Relaxed structures: In2Si2O7

Films of In2Si2O7 with (110) faces were cut to different thicknesses. Each has the bulk's composition, and bare surfaces. The in-plane lattice was held at the bulk's, and all atoms relaxed.

The (110) surface of In2Si2O7 (C2/m), 5.2 Å film, relaxed in PBE (VASP):
11
Lattice="4.7674 0.0032 0 -0.7528 5.4636 0 0 0 17.0839" pbc="T T F"
O 3.366 3.262 6.424
O 1.609 1.052 6.451
In -0.083 4.753 7.041
Si 2.365 2.266 7.288
O 1.26 3.334 7.98
O 3.141 1.537 8.542
O -0.498 5.201 9.104
Si 3.917 0.808 9.796
In 0.845 3.782 10.043
O -0.095 2.02 10.633
O 2.164 5.276 10.66

The (110) surface of In2Si2O7 (C2/m), 10.5 Å film, relaxed in PBE (VASP):
22
Lattice="4.7674 0.0032 0 -0.7528 5.4636 0 0 0 22.3179" pbc="T T F"
O 3.306 3.307 6.35
O 1.652 1.016 6.572
In -0.045 4.677 7.047
Si 2.405 2.293 7.3
O 1.292 3.305 8.068
O 3.392 1.7 8.481
O 4.054 4.958 9.038
Si 3.908 0.724 9.678
In 0.755 3.672 10.164
O 2.63 0.071 10.47
O 0.051 1.687 10.66
O 2.222 2.92 11.658
O -0.358 4.536 11.848
In 1.518 0.935 12.154
Si 3.132 3.886 12.64
O 2.233 5.115 13.28
O 3.648 2.91 13.837
O 0.98 1.302 14.25
Si -0.133 2.314 15.017
In 1.564 5.394 15.271
O 0.62 3.592 15.746
O 3.734 1.303 15.967

The (110) surface of In2Si2O7 (C2/m), 15.7 Å film, relaxed in PBE (VASP):
33
Lattice="4.7674 0.0032 0 -0.7528 5.4636 0 0 0 27.5519" pbc="T T F"
O 3.314 3.297 6.342
O 1.665 1.013 6.557
In -0.046 4.682 7.027
Si 2.406 2.292 7.295
O 1.289 3.308 8.053
O 3.37 1.706 8.496
O 4.057 4.971 9.009
Si 3.916 0.724 9.677
In 0.758 3.671 10.148
O 2.643 0.06 10.482
O 0.06 1.701 10.647
O 2.204 2.912 11.727
O -0.427 4.6 11.736
In 1.516 0.91 12.158
Si 3.141 3.933 12.626
O 2.2 5.083 13.35
O 3.899 3.073 13.776
O 0.83 1.06 14.202
Si -0.111 2.21 14.926
In 1.514 5.233 15.394
O 3.457 1.542 15.816
O 0.825 3.23 15.825
O 2.97 4.442 16.905
O 1.139 0.62 17.07
In 2.272 2.472 17.404
Si 3.881 5.422 17.875
O 3.74 1.175 18.543
O -0.34 4.437 19.056
O 1.741 2.834 19.499
Si 0.624 3.851 20.257
In 3.076 1.461 20.525
O 1.365 5.13 20.995
O -0.284 2.846 21.209
